Magnetic moments of La3PbVO8 (Cmcm)

The starting structure is Crystallography Open Database 1561192.

VASP relaxed the atoms and the lattice in PBE+U, with PBE PAW potentials (O, V_pv, La, Pb_d), a 520 eV cutoff, Gaussian smearing of 0.05 eV, U = 3.25 eV on V d and 4×4×3 k-points along the computed cell's own vectors. r2SCAN was run once at that geometry, with no U, from the same starting spins. The spins are collinear and spin–orbit coupling is left out, so no moment has an orbital part. An atom's moment is the part within a sphere round it, so the atoms' moments needn't add up to the cell's.

Computing times, on virtual CPUs of a shared Intel Xeon server
Method | k-points | Work | Runs | Total CPU time
PBE+U (VASP) | 4×4×3 | 1 cell of 26 atoms, relaxed | 3 | 3.6 h
r2SCAN (VASP) | 4×4×3 | 1 cell of 26 atoms, fixed geometry | 1 | 2.6 h
A total includes any relaxation, mostly from another method's geometry, and further runs for band edges, spin states, other properties or references, whose cells and meshes can differ.

The PBE+U formation energy is against the pure elements, each relaxed by the same method but with no U on V. It includes the fitted corrections of Wang et al. (2021) that the Materials Project uses: −0.687 eV for each O and −1.700 eV for each V. In a test on known compounds, such values lay typically 0.05 eV per atom from measured enthalpies, and over 0.18 in one case of ten. It doesn't show whether the crystal is stable against other compounds.

The crystal is orthorhombic, Cmcm (No. 63), with a = 5.917 Å, b = 18.205 Å, c = 7.938 Å. These and the sites are of the conventional cell, and the computed one has 26 atoms.

Element | Site | Position | Spin moment in PBE+U (μB) | Spin moment in r2SCAN (μB)
O | 8f | 0, 0.7421, 0.0721 | 0.00 | 0.00
O | 8e | 0.2426, 0, 0 | 0.00 | 0.00
O | 8g | 0.2494, 0.3840, 1/4 | 0.00 | 0.00
O | 8g | 0.2625, 0.1280, 1/4 | 0.00 | 0.00
V | 4c | 0, 0.6875, 1/4 | 0.00 | 0.00
La | 4c | 0, 0.4928, 1/4 | 0.00 | 0.00
La | 8f | 0, 0.1030, 0.5122 | 0.00 | 0.00
Pb | 4c | 0, 0.2908, 1/4 | 0.00 | 0.00

Net spin moment of the 26-atom cell: PBE+U gives 0.00 μB, r2SCAN gives 0.00 μB
Formation energy: PBE+U gives −3.232 eV/atom
Volume: PBE+U gives 16.45 Å³ per atom

In PBE+U the state given has no atom with a moment of 0.1 μB or more, and a gap at the computed k-points. Its spins started with sizes of 3 μB on V. The crystal was first relaxed from a start with parallel spins, and one other pattern of signs was then tried at that geometry. That ended with much the same moments as the first. An order that wasn't tried may lie lower. The relaxation kept the symmetry of the atoms and their starting spins. Any distortions of under 0.02 Å were then averaged out.

The measured lattice constant a is 5.8858 Å at 293 K (Colmont et al., 2018), while PBE+U gives 5.917 Å. The measured lattice constant b is 17.938 Å at 293 K (Colmont et al., 2018), while PBE+U gives 18.205 Å. The measured lattice constant c is 7.9079 Å at 293 K (Colmont et al., 2018), while PBE+U gives 7.938 Å.